Relaxed structures: ZrTi3O8

In ZrTi3O8, one Ti atom in 9 (site 1 of 2) was replaced by In or Ta. All runs used one cell of 36 atoms, in which the atoms and the lattice relaxed.

In substituting for Ti (site 1 of 2) in ZrTi3O8 (C222), 1 in 9, spin-polarized, relaxed in PBEsol (GPAW):
36
Lattice="7.7004 0.0272 0 -1.9046 5.751 5.0189 1.9046 -5.751 5.0189" pbc="T T T"
O 0 0 2.118
O 3.85 0.014 2.314
Ti 7.692 -1.906 2.526
Ti 0.008 1.933 2.526
Ti 3.823 -1.874 2.567
Ti 3.877 1.901 2.567
O 5.773 -1.919 2.92
O 1.927 1.947 2.92
O 1.915 -1.98 2.957
O 5.785 2.007 2.957
O 7.75 -1.92 4.508
O -0.049 1.947 4.508
O 3.778 -1.922 4.558
O 3.922 1.95 4.558
Ti 1.91 -1.945 4.996
Zr 5.764 -1.875 5.033
Zr 1.936 1.902 5.033
Ti 5.79 1.972 4.996
O 1.896 -3.78 5.538
O 1.858 -0.09 5.473
O 5.842 0.117 5.473
O 5.804 3.807 5.538
O 5.805 -3.782 5.655
O 1.896 3.809 5.655
O 1.949 -1.942 7.092
O 5.751 1.969 7.092
O 5.706 -1.836 7.191
O 1.994 1.863 7.191
Ti 1.875 -0.046 7.465
Ti 5.826 0.073 7.465
O 3.85 0.014 7.671
O 0 0 7.814
O 1.903 -0.037 9.402
O 5.798 0.064 9.402
Zr 0 0 10.026
In 3.85 0.014 10.031

Ta substituting for Ti (site 1 of 2) in ZrTi3O8 (C222), 1 in 9, spin-polarized, relaxed in PBEsol (GPAW):
36
Lattice="7.7093 -0.0045 0 -1.9307 5.7839 4.9254 1.9307 -5.7839 4.9254" pbc="T T T"
Zr 0 0 0.016
Ta 3.855 -0.002 0.01
O 3.855 -0.002 2.044
O 0 0 2.102
Ti 3.834 -1.963 2.511
Ti 7.73 -1.95 2.467
Ti -0.021 1.945 2.467
Ti 3.875 1.959 2.511
O 5.78 -1.935 2.827
O 1.929 1.931 2.827
O 1.93 -1.938 2.882
O 5.78 1.934 2.882
O 3.797 -1.934 4.46
O 7.771 -1.941 4.454
O -0.062 1.936 4.454
O 3.912 1.93 4.46
Ti 1.92 -1.955 4.918
Zr 5.791 -1.903 4.917
Zr 1.918 1.898 4.917
Ti 5.789 1.951 4.918
O 5.793 -3.898 5.402
O 1.919 -3.802 5.399
O 1.939 -0.075 5.392
O 5.77 0.07 5.392
O 5.791 3.797 5.399
O 1.917 3.893 5.402
O 1.925 -1.936 6.974
O 5.787 -1.924 7.027
O 1.923 1.92 7.027
O 5.784 1.931 6.974
Ti 1.914 -0.043 7.335
Ti 5.796 0.038 7.335
O 0 0 7.742
O 3.855 -0.002 7.807
O 1.973 -0.013 9.37
O 5.736 0.009 9.37
